Relaxed structures: PtPdSi

In PtPdSi, one Pt atom in 12 (site 1 of 3) was replaced by Co, Cu or Ga. All runs used one cell of 36 atoms, in which the atoms and the lattice relaxed.

Co substituting for Pt (site 1 of 3) in PtPdSi (Pm), 1 in 12, relaxed in r2SCAN:
36
Lattice="0 -7.1434 0 3.1743 3.5717 5.5012 -9.7625 0 5.6396" pbc="T T T"
Si -0.018 -5.374 0.033
Si -0.018 -1.769 0.033
Pt -1 -5.35 2.347
Pt -1 -1.793 2.347
Pd -4.494 -5.415 3.356
Pd 1.888 -1.835 3.399
Pd -4.494 -1.729 3.356
Pd 1.888 1.835 3.399
Si -0.026 -3.572 3.722
Si -0.008 0 3.703
Si -6.474 0 3.857
Pd -2.431 -3.572 4.076
Pd -2.401 0 4.063
Pt -7.226 -5.384 5.515
Pt -5.029 -3.572 5.455
Pt -7.226 -1.76 5.515
Si -3.375 -1.733 5.545
Co -4.934 0 5.514
Si -3.375 1.733 5.545
Pt 1.431 -3.572 5.624
Pt 1.434 0 5.588
Pt -0.85 -1.787 5.71
Pt -0.85 1.787 5.71
Pd -8.79 -3.572 7.04
Pd -2.597 -3.572 7.067
Pd -8.752 0 7.095
Pd -2.535 0 7.096
Si -6.391 0 7.25
Si -6.466 -3.572 7.378
Si -0.169 -3.572 7.365
Si -0.122 0 7.369
Pt -4.689 -1.746 7.664
Pt -4.689 1.746 7.664
Si -3.491 0 9.243
Pd -5.723 -3.572 9.623
Pd -5.825 0 9.626

Co substituting for Pt (site 1 of 3) in PtPdSi (Pm), 1 in 12, relaxed in PBEsol:
36
Lattice="0 -7.0494 0 3.1692 3.5247 5.5206 -9.6852 0 5.6239" pbc="T T T"
Si -0.007 -5.304 0.014
Si -0.007 -1.746 0.014
Pt -1.092 -5.281 2.29
Pt -1.092 -1.769 2.29
Pd -4.507 -5.335 3.393
Pd 1.923 -1.799 3.373
Pd -4.507 -1.715 3.393
Pd 1.923 1.799 3.373
Si -0.039 -3.525 3.708
Si -0.027 0 3.699
Si -6.401 0 3.84
Pd -2.423 -3.525 4.084
Pd -2.401 0 4.062
Pt -4.984 -3.525 5.507
Pt -7.155 -5.316 5.557
Pt 1.437 -3.525 5.589
Pt -0.811 -1.762 5.646
Pt -7.155 -1.733 5.557
Si -3.335 -1.707 5.558
Co -4.905 0 5.551
Pt 1.443 0 5.562
Si -3.335 1.707 5.558
Pt -0.811 1.762 5.646
Pd -8.759 -3.525 7.053
Pd -2.509 -3.525 7.06
Pd -8.727 0 7.1
Pd -2.45 0 7.084
Si -6.354 0 7.299
Si -6.434 -3.525 7.412
Si -0.119 -3.525 7.379
Si -0.069 0 7.387
Pt -4.595 -1.725 7.704
Pt -4.595 1.725 7.704
Si -3.382 0 9.249
Pd -5.632 -3.525 9.636
Pd -5.714 0 9.647

Co substituting for Pt (site 1 of 3) in PtPdSi (Pm), 1 in 12, relaxed in HSE06:
36
Lattice="0 -7.0702 0 3.1645 3.5351 5.5077 -9.7326 0 5.6464" pbc="T T T"
Si -0.01 -5.32 0.022
Si -0.01 -1.75 0.022
Pt -1.056 -5.294 2.318
Pt -1.056 -1.776 2.318
Pd -4.51 -5.352 3.384
Pd 1.895 -1.814 3.388
Pd -4.51 -1.718 3.384
Pd 1.895 1.814 3.388
Si -0.042 -3.535 3.715
Si -0.025 0 3.699
Si -6.436 0 3.86
Pd -2.437 -3.535 4.085
Pd -2.408 0 4.063
Pt -7.194 -5.331 5.55
Pt -5.015 -3.535 5.497
Pt -7.194 -1.739 5.55
Co -4.941 0 5.541
Pt 1.424 -3.535 5.611
Si -3.374 -1.702 5.559
Pt 1.431 0 5.575
Si -3.374 1.702 5.559
Pt -0.833 -1.764 5.672
Pt -0.833 1.764 5.672
Pd -8.785 -3.535 7.057
Pd -2.557 -3.535 7.063
Pd -8.746 0 7.113
Pd -2.495 0 7.097
Si -6.374 0 7.275
Si -6.462 -3.535 7.406
Si -0.158 -3.535 7.371
Si -0.101 0 7.378
Pt -4.644 -1.731 7.701
Pt -4.644 1.731 7.701
Si -3.448 0 9.253
Pd -5.689 -3.535 9.638
Pd -5.78 0 9.641

Cu substituting for Pt (site 1 of 3) in PtPdSi (Pm), 1 in 12, relaxed in r2SCAN:
36
Lattice="0 -7.0698 0 3.2103 3.5349 5.5566 -9.792 0 5.6496" pbc="T T T"
Si -0.029 -5.308 0.019
Si -0.029 -1.762 0.019
Pt -1.04 -5.297 2.337
Pt -1.04 -1.773 2.337
Pd -4.555 -5.399 3.455
Pd -4.555 -1.671 3.455
Si -0.017 -3.535 3.716
Si -0.016 0 3.721
Pd -2.435 -3.535 4.066
Pd -2.407 0 4.127
Pt -7.213 -5.38 5.546
Pt -5.019 -3.535 5.518
Pt -7.213 -1.69 5.546
Si -3.281 -5.297 5.593
Pt 1.457 -3.535 5.599
Si -3.281 -1.773 5.593
Cu -4.991 0 5.55
Pt 1.462 0 5.594
Pt -0.805 -1.784 5.773
Pt -0.805 1.784 5.773
Pd -8.811 -3.535 7.067
Pd -2.552 -3.535 7.138
Pd -8.858 0 7.084
Pd -2.499 0 7.15
Si -6.485 -3.535 7.413
Si -0.081 -3.535 7.438
Si -6.526 0 7.442
Si -0.073 0 7.404
Pt -4.707 -1.691 7.661
Pt -4.707 1.691 7.661
Pd -7.828 -1.763 9.027
Pd -7.828 1.763 9.027
Si -3.394 -3.535 9.34
Si -3.41 0 9.325
Pd -5.748 -3.535 9.67
Pd -5.735 0 9.735

Cu substituting for Pt (site 1 of 3) in PtPdSi (Pm), 1 in 12, relaxed in PBEsol:
36
Lattice="0 -6.939 0 3.216 3.4695 5.5775 -9.7637 0 5.6443" pbc="T T T"
Si -0.007 -5.216 0.006
Si -0.007 -1.723 0.006
Pt -1.17 -5.197 2.259
Pt -1.17 -1.742 2.259
Pd -4.593 -5.293 3.499
Pd -4.593 -1.646 3.499
Si -0.049 -3.469 3.717
Si -0.049 0 3.729
Pd -2.457 -3.47 4.071
Pd -2.428 0 4.113
Pt -7.189 -5.296 5.629
Pt -5.014 -3.47 5.586
Pt 1.47 -3.47 5.571
Si -3.268 -1.73 5.612
Pt -7.189 -1.643 5.629
Cu -4.999 0 5.599
Pt 1.479 0 5.561
Si -3.268 1.73 5.612
Pt -0.783 -1.749 5.658
Pt -0.783 1.749 5.658
Pd -8.835 -3.47 7.108
Pd -2.46 -3.47 7.131
Pd -8.879 0 7.143
Pd -2.393 0 7.154
Si -0.042 -3.47 7.439
Si -0.013 0 7.412
Si -6.492 -3.47 7.455
Si -6.512 0 7.495
Pt -4.6 -1.649 7.721
Pt -4.6 1.649 7.721
Pd -7.758 -1.733 9.016
Pd -7.758 1.733 9.016
Si -3.339 -3.469 9.343
Si -3.328 0 9.341
Pd -5.676 -3.47 9.681
Pd -5.652 0 9.765

Cu substituting for Pt (site 1 of 3) in PtPdSi (Pm), 1 in 12, relaxed in HSE06:
36
Lattice="0 -6.9759 0 3.2091 3.4879 5.5633 -9.799 0 5.6625" pbc="T T T"
Si -0.018 -5.238 0.012
Si -0.018 -1.738 0.012
Pt -1.11 -5.224 2.307
Pt -1.11 -1.752 2.307
Pd -4.588 -5.32 3.477
Pd -4.588 -1.656 3.477
Si -0.038 -3.488 3.718
Si -0.04 0 3.726
Pd -2.455 -3.488 4.071
Pd -2.428 0 4.13
Pt -7.209 -5.323 5.605
Si -3.281 -5.223 5.606
Pt -5.031 -3.488 5.562
Pt 1.462 -3.488 5.588
Si -3.281 -1.753 5.606
Pt -7.209 -1.653 5.605
Cu -5.009 0 5.579
Pt 1.464 0 5.584
Pt -0.795 -1.763 5.717
Pt -0.795 1.763 5.717
Pd -8.841 -3.488 7.099
Pd -2.521 -3.488 7.137
Pd -8.898 0 7.121
Pd -2.465 0 7.147
Si -6.505 -3.488 7.44
Si -0.069 -3.488 7.442
Si -0.056 0 7.406
Si -6.55 0 7.491
Pt -4.673 -1.662 7.705
Pt -4.673 1.662 7.705
Pd -7.823 -1.735 9.036
Pd -7.823 1.735 9.036
Si -3.402 -3.488 9.333
Si -3.384 0 9.335
Pd -5.741 -3.488 9.686
Pd -5.708 0 9.764

Ga substituting for Pt (site 1 of 3) in PtPdSi (Pm), 1 in 12, relaxed in r2SCAN:
36
Lattice="0 -6.9737 0 3.2362 3.4868 5.5899 -9.9808 0 5.7472" pbc="T T T"
Pd 0.817 -3.487 1.487
Pd 0.777 0 1.531
Pt -1.327 -5.223 2.198
Pt -1.327 -1.751 2.198
Si -0.173 -3.487 3.719
Si -0.167 0 3.738
Pd -4.869 -5.376 3.785
Pd -4.869 -1.598 3.785
Si -6.629 -3.487 3.888
Pd -2.631 -3.487 4.07
Pd -2.572 0 4.136
Pt 1.475 -3.487 5.483
Pt -0.82 -1.751 5.538
Pt 1.503 0 5.459
Pt -0.82 1.752 5.538
Si -3.277 -1.777 5.713
Si -3.277 1.777 5.713
Pt -7.396 -5.326 5.845
Pt -5.16 -3.487 5.803
Pt -7.396 -1.647 5.845
Ga -5.238 0 5.777
Pd -2.353 -3.487 7.183
Pd -2.261 0 7.267
Si 0.069 0 7.342
Si 0.022 -3.487 7.406
Si -6.758 -3.487 7.54
Si -6.81 0 7.7
Pt -4.499 -1.618 7.852
Pt -4.499 1.618 7.852
Pd -7.892 -1.755 9.051
Pd -7.892 1.755 9.051
Si -3.565 -3.487 9.286
Pd -5.829 -3.487 9.752
Pd -5.76 0 9.852
Si -6.755 -1.758 11.307
Si -6.755 1.758 11.307

Ga substituting for Pt (site 1 of 3) in PtPdSi (Pm), 1 in 12, relaxed in PBEsol:
36
Lattice="0 -6.8159 0 3.2742 3.4079 5.6445 -9.9087 0 5.6938" pbc="T T T"
Pd 0.863 0 1.519
Si -3.253 0 1.879
Pt -1.225 -5.095 2.242
Pt -1.225 -1.721 2.242
Pd -4.682 -5.248 3.656
Pd -4.682 -1.568 3.656
Si -6.618 -3.408 3.826
Si -0.061 -3.408 3.755
Si -0.049 0 3.767
Pd -2.502 -3.408 4.099
Pd -2.43 0 4.149
Pt 1.503 -3.408 5.612
Si 3.26 -1.712 5.641
Pt 1.517 0 5.594
Si 3.26 1.712 5.641
Pt -7.31 -5.214 5.666
Pt -5.107 -3.408 5.696
Si -3.217 -1.721 5.697
Pt -0.764 -1.717 5.678
Pt -7.31 -1.602 5.666
Ga -5.2 0 5.658
Si -3.217 1.721 5.697
Pt -0.764 1.717 5.678
Pd -8.971 -3.408 7.175
Pd -2.401 -3.408 7.23
Pd -2.297 0 7.318
Si -6.623 -3.408 7.523
Si 0.067 0 7.478
Si -6.722 0 7.683
Pt -4.606 -1.571 7.756
Pt -4.606 1.571 7.756
Pd -7.89 -1.707 9.109
Pd -7.89 1.707 9.109
Si -3.506 -3.408 9.297
Pd -5.782 -3.408 9.739
Pd -5.705 0 9.848

Ga substituting for Pt (site 1 of 3) in PtPdSi (Pm), 1 in 12, relaxed in HSE06:
36
Lattice="0 -6.8942 0 3.2463 3.4471 5.6176 -9.9184 0 5.7214" pbc="T T T"
Pd 0.815 0 1.525
Pt -1.279 -5.158 2.228
Pt -1.279 -1.736 2.228
Pd -4.784 -5.305 3.71
Si -0.107 -3.447 3.738
Pd -4.784 -1.589 3.71
Si -6.602 -3.447 3.849
Si -0.105 0 3.756
Pd -2.568 -3.447 4.077
Pd -2.511 0 4.151
Pt 1.513 0 5.538
Pt 1.494 -3.447 5.558
Pt -0.783 -1.735 5.588
Si 3.239 -1.734 5.607
Pt -0.783 1.735 5.588
Si 3.239 1.734 5.607
Si -3.237 -1.761 5.699
Ga -5.195 0 5.717
Si -3.237 1.761 5.699
Pt -7.316 -5.276 5.771
Pt -5.116 -3.447 5.751
Pt -7.316 -1.618 5.771
Pd -9.039 -3.447 7.204
Pd -2.371 -3.447 7.196
Pd -2.283 0 7.269
Si 0.059 0 7.406
Si -6.664 -3.447 7.539
Si 0.022 -3.447 7.468
Si -6.752 0 7.708
Pt -4.553 -1.597 7.807
Pt -4.553 1.597 7.807
Pd -7.874 -1.729 9.086
Pd -7.874 1.729 9.086
Si -3.527 -3.447 9.28
Pd -5.783 -3.447 9.755
Pd -5.71 0 9.862
